Crystal record: GdNi3B (Pm-3m)

This crystal was derived from GdRh3B (Pm-3m) by replacing Rh by Ni.

Structure relaxed by PBEsol in the program VASP. Relaxed separately: the machine-learned potential MACE-MPA-0.

Computing times, on virtual CPUs of a shared server
Method | k-points | One run
PBEsol (VASP) | 9×9×9 | 1.8 min on 4 CPUs
MACE-MPA-0 | n/a | under 1 s on 1 CPU
One run is the wall time to compute the 5-atom cell from scratch, at fixed geometry with those k-points, plus any analysis of its bands, orbitals and charges, which differs between methods.

A machine-learned potential finds that this structure, once disturbed, distorts and gains at least 72 meV per atom. The density of states is a broadened average over interpolated bands, and can be 20% or more from the value at the Fermi level itself. PBEsol: Without U the 4f levels lie too near the Fermi level. The spins were started parallel, and another order may lie lower.

The crystal is cubic (Pm-3m). Its primitive cell in fractional coordinates:
a, b, c = 3.988, 3.988, 3.988 Å; α, β, γ = 90°, 90°, 90°
B 0.5 0.5 0.5
Ni 0 0.5 0.5
Ni 0.5 0.5 0
Ni 0.5 0 0.5
Gd 0 0 0

Property | PBEsol | MACE-MPA-0
Formation energy (eV/atom) | −0.376 | −0.379
Spin moment per atom (μB) | 1.45 | n/a
Volume per atom (Å³) | 12.68 | 13.17
Bulk modulus (GPa) | n/a | 132
Density of states at E_F (states/eV per atom) | 0.95 | n/a

It has no band gap in PBEsol, and the states at the Fermi level are mainly Ni d.

At 0 K, MACE-MPA-0 finds it unstable, with imaginary vibration at the zone centre (down to 75i cm⁻¹).